Relaxed structures: ZrAl3

In ZrAl3, one Al atom in 24 (site 2 of 3) was replaced by Ge or In. All runs used one cell of 32 atoms, in which the atoms and the lattice relaxed.

Ge substituting for Al (site 2 of 3) in ZrAl3 (C2/m), 1 in 24, relaxed in r2SCAN (VASP):
32
Lattice="-7.9844 0.0005 0.0002 -0.0005 7.9844 -0.0002 1.9962 1.9962 -8.6195" pbc="T T T"
Al -3.993 5.983 -8.611
Al -2.003 7.984 -8.615
Zr -5.981 1.999 -6.564
Zr -2 1.999 -6.56
Zr -6.009 5.989 -6.551
Al -3.992 4.004 -6.464
Al 0.001 3.968 -6.522
Zr -1.973 5.988 -6.547
Al -3.992 7.975 -6.464
Al 0.001 8.01 -6.524
Al -3.994 1.998 -4.31
Al 0 1.998 -4.307
Al -5.974 3.979 -4.31
Al -2.008 3.979 -4.308
Al -3.994 5.989 -4.312
Ge -0.002 5.99 -4.31
Al -5.975 7.997 -4.312
Al -2.009 7.997 -4.31
Al -5.999 1.996 -2.156
Al -1.986 1.996 -2.155
Zr -3.995 3.985 -2.055
Zr -0.001 4.012 -2.069
Al -5.965 5.987 -2.098
Al -2.021 5.987 -2.096
Zr -3.996 7.989 -2.059
Zr 0 7.961 -2.073
Al -5.989 0.007 0.001
Al -1.995 0.006 -0.005
Al -7.978 1.997 -0.008
Al -3.998 1.997 -0.001
Al -1.995 3.986 0
Al -7.978 5.988 0

Ge substituting for Al (site 2 of 3) in ZrAl3 (C2/m), 1 in 24, relaxed in PBEsol (VASP):
32
Lattice="-7.9618 0.0004 0.0004 -0.0004 7.9618 -0.0004 1.9908 1.9908 -8.5989" pbc="T T T"
Al -3.981 5.966 -8.592
Al -1.996 7.961 -8.595
Zr -5.964 1.993 -6.547
Zr -1.994 1.993 -6.543
Al -3.98 3.992 -6.454
Al 0.001 3.959 -6.497
Zr -5.992 5.973 -6.533
Zr -1.967 5.972 -6.53
Al -3.98 7.953 -6.453
Al 0.001 7.986 -6.497
Al -3.982 1.993 -4.299
Al 0 1.992 -4.296
Al -5.959 3.969 -4.299
Al -2.001 3.969 -4.298
Al -3.983 5.972 -4.303
Ge -0.002 5.973 -4.3
Al -5.959 7.972 -4.301
Al -2.001 7.973 -4.3
Al -5.982 1.99 -2.145
Al -1.981 1.99 -2.146
Zr -3.983 3.975 -2.052
Zr -0.001 4.001 -2.065
Al -5.949 5.97 -2.102
Al -2.014 5.97 -2.102
Zr -0.001 7.938 -2.069
Zr -3.984 7.966 -2.056
Al -5.972 0.006 0
Al -1.99 0.006 -0.004
Al -7.956 1.991 -0.007
Al -3.987 1.991 0
Al -1.99 3.975 0
Al -7.956 5.971 0

In substituting for Al (site 2 of 3) in ZrAl3 (C2/m), 1 in 24, relaxed in r2SCAN (VASP):
32
Lattice="-8.0177 0.0017 -0.0009 -0.0017 8.0177 0.0009 2.003 2.003 -8.6654" pbc="T T T"
Al -4.008 2.007 -8.663
Al -6.012 4.007 -8.663
Al -0.005 6.009 -8.662
Al -2.01 8.02 -8.662
Zr -6.013 2.005 -6.612
Zr -2.007 2.005 -6.608
Zr -5.998 6.013 -6.631
Zr -2.025 6.011 -6.627
Al -0.003 8.032 -6.556
Al -4.01 4.007 -6.505
Al -0.002 3.992 -6.548
Al -4.011 8.019 -6.512
Al -4.01 2.005 -4.333
Al -0.001 2.004 -4.333
Al -5.977 3.972 -4.333
Al -2.043 3.971 -4.331
Al -4.011 6.014 -4.333
In -0.002 6.013 -4.332
Al -5.978 8.056 -4.334
Al -2.044 8.055 -4.332
Al -6.012 2.005 -2.162
Al -2.007 2.004 -2.153
Zr -4.01 4.008 -2.055
Al -5.999 6.015 -2.118
Al -2.021 6.014 -2.109
Zr -4.012 8.02 -2.058
Zr 0 3.991 -2.035
Zr 0 8.035 -2.038
Al -2.007 0.003 -0.003
Al -4.012 2.003 -0.003
Al -6.012 4.007 -0.004
Al -8.016 6.017 -0.004

In substituting for Al (site 2 of 3) in ZrAl3 (C2/m), 1 in 24, relaxed in PBEsol (VASP):
32
Lattice="-7.9917 0.0013 -0.0007 -0.0013 7.9917 0.0007 1.9968 1.9968 -8.6451" pbc="T T T"
Al -3.995 2.001 -8.643
Al -5.992 3.994 -8.642
Al -0.004 5.99 -8.641
Al -2.003 7.994 -8.643
Zr -5.993 1.999 -6.594
Zr -2 1.999 -6.591
Zr -5.978 5.994 -6.613
Zr -2.016 5.993 -6.609
Al -3.997 3.994 -6.494
Al -0.002 3.98 -6.527
Al -3.997 7.993 -6.499
Al -0.002 8.006 -6.533
Al -3.997 1.999 -4.323
Al -0.001 1.998 -4.321
Al -5.959 3.961 -4.323
Al -2.034 3.96 -4.321
Al -3.998 5.994 -4.324
In -0.001 5.993 -4.322
Al -5.96 8.027 -4.324
Al -2.034 8.026 -4.322
Al -5.993 1.998 -2.152
Al -2 1.998 -2.146
Zr -3.997 3.995 -2.051
Al -5.98 5.995 -2.118
Al -2.014 5.994 -2.111
Zr -3.999 7.993 -2.055
Zr -0.001 3.978 -2.032
Zr -0.001 8.008 -2.035
Al -2 0.004 -0.002
Al -3.999 1.996 -0.003
Al -5.992 3.994 -0.004
Al -7.99 5.997 -0.004
